Relaxed structures: PtPdSi4

Shear strain was applied to PtPdSi4 between [1-100] and [0001]. The strain is the decrease of the right angle between them, in hundredths of a radian. Indices refer to the conventional cell of the ordered crystal (R-3m). Only the atoms relaxed in the strained cells.

PtPdSi4 (R-3m), +1.5% shear strain between [1-100] and [0001], relaxed in PBE (VASP):
{"group": "C2/m", "cell": {"a": 7.55, "b": 4.359, "c": 6.193, "beta": 113.12}, "sites": [["Pd", "2a", 0, 0, 0], ["Pt", "2d", 0, 0.5, 0.5], ["Si", "4i", 0.1476, 0.5, 0.942], ["Si", "4i", 0.2028, 0, 0.6164]]}

PtPdSi4 (R-3m), +3% shear strain between [1-100] and [0001], relaxed in PBE (VASP):
{"group": "C2/m", "cell": {"a": 7.551, "b": 4.359, "c": 6.159, "beta": 112.39}, "sites": [["Pd", "2a", 0, 0, 0], ["Pt", "2d", 0, 0.5, 0.5], ["Si", "4i", 0.148, 0.5, 0.9424], ["Si", "4i", 0.1998, 0, 0.6166]]}

PtPdSi4 (R-3m), +4.5% shear strain between [1-100] and [0001], relaxed in PBE (VASP):
{"group": "C2/m", "cell": {"a": 7.552, "b": 4.359, "c": 6.125, "beta": 111.66}, "sites": [["Pd", "2a", 0, 0, 0], ["Pt", "2d", 0, 0.5, 0.5], ["Si", "4i", 0.1484, 0.5, 0.9424], ["Si", "4i", 0.1977, 0, 0.6167]]}
